Relaxed structures: ZrTiSe3Te

In ZrTiSe3Te, every Ti atom was replaced by V, Sn or W. Each began in the structure of ZrTiSe3Te, and the atoms and the lattice relaxed within its symmetry.

ZrTiSe3Te (P3m1), relaxed in LDA (VASP):
{"group": "P3m1", "cell": {"a": 3.626, "c": 12.078}, "sites": [["Se", "1b", "1/3", "2/3", 0.1313], ["Se", "1b", "1/3", "2/3", 0.6293], ["Se", "1c", "2/3", "1/3", 0.36], ["Te", "1c", "2/3", "1/3", 0.8677], ["Ti", "1a", 0, 0, 0.0169], ["Zr", "1a", 0, 0, 0.4947]]}

ZrVSe3Te (P3m1), spin-polarized, relaxed in rVV10 (our DFT code):
{"group": "P3m1", "cell": {"a": 3.72, "c": 12.503}, "sites": [["Se", "1b", "1/3", "2/3", 0.1262], ["Se", "1b", "1/3", "2/3", 0.6246], ["Se", "1c", "2/3", "1/3", 0.3613], ["Te", "1c", "2/3", "1/3", 0.8762], ["V", "1a", 0, 0, 0.0189], ["Zr", "1a", 0, 0, 0.4929]]}

ZrVSe3Te (P3m1), spin-polarized, relaxed in LDA (VASP):
{"group": "P3m1", "cell": {"a": 3.553, "c": 12.014}, "sites": [["Se", "1b", "1/3", "2/3", 0.1305], ["Se", "1b", "1/3", "2/3", 0.6321], ["Se", "1c", "2/3", "1/3", 0.3553], ["Te", "1c", "2/3", "1/3", 0.8714], ["V", "1a", 0, 0, 0.0169], ["Zr", "1a", 0, 0, 0.4938]]}

ZrSnSe3Te (P3m1), relaxed in r2SCAN+rVV10 (our DFT code):
{"group": "P3m1", "cell": {"a": 3.868, "c": 12.754}, "sites": [["Se", "1b", "1/3", "2/3", 0.136], ["Se", "1b", "1/3", "2/3", 0.6145], ["Se", "1c", "2/3", "1/3", 0.3737], ["Sn", "1a", 0, 0, 0.0131], ["Te", "1c", "2/3", "1/3", 0.8688], ["Zr", "1a", 0, 0, 0.4938]]}

ZrSnSe3Te (P3m1), relaxed in rVV10 (our DFT code):
{"group": "P3m1", "cell": {"a": 3.914, "c": 12.778}, "sites": [["Se", "1b", "1/3", "2/3", 0.1417], ["Se", "1b", "1/3", "2/3", 0.6153], ["Se", "1c", "2/3", "1/3", 0.371], ["Sn", "1a", 0, 0, 0.0156], ["Te", "1c", "2/3", "1/3", 0.8637], ["Zr", "1a", 0, 0, 0.4929]]}

ZrSnSe3Te (P3m1), relaxed in LDA (VASP):
{"group": "P3m1", "cell": {"a": 3.783, "c": 12.331}, "sites": [["Se", "1b", "1/3", "2/3", 0.144], ["Se", "1b", "1/3", "2/3", 0.6192], ["Se", "1c", "2/3", "1/3", 0.3671], ["Sn", "1a", 0, 0, 0.0158], ["Te", "1c", "2/3", "1/3", 0.861], ["Zr", "1a", 0, 0, 0.4929]]}

ZrSnSe3Te (P3m1), held on the lattice of ZrTiSe3Te, relaxed in r2SCAN+rVV10 (our DFT code):
{"group": "P3m1", "cell": {"a": 3.729, "c": 12.596}, "sites": [["Se", "1b", "1/3", "2/3", 0.141], ["Se", "1b", "1/3", "2/3", 0.6206], ["Se", "1c", "2/3", "1/3", 0.3677], ["Sn", "1a", 0, 0, 0.0142], ["Te", "1c", "2/3", "1/3", 0.8628], ["Zr", "1a", 0, 0, 0.4938]]}

ZrSnSe3Te (P3m1), held on the lattice of ZrTiSe3Te, relaxed in rVV10 (our DFT code):
{"group": "P3m1", "cell": {"a": 3.763, "c": 12.6}, "sites": [["Se", "1b", "1/3", "2/3", 0.1471], ["Se", "1b", "1/3", "2/3", 0.6217], ["Se", "1c", "2/3", "1/3", 0.3646], ["Sn", "1a", 0, 0, 0.017], ["Te", "1c", "2/3", "1/3", 0.8566], ["Zr", "1a", 0, 0, 0.4928]]}

ZrSnSe3Te (P3m1), held on the lattice of ZrTiSe3Te, relaxed in LDA (VASP):
{"group": "P3m1", "cell": {"a": 3.626, "c": 12.078}, "sites": [["Se", "1b", "1/3", "2/3", 0.1514], ["Se", "1b", "1/3", "2/3", 0.6274], ["Se", "1c", "2/3", "1/3", 0.3594], ["Sn", "1a", 0, 0, 0.0175], ["Te", "1c", "2/3", "1/3", 0.8514], ["Zr", "1a", 0, 0, 0.4929]]}
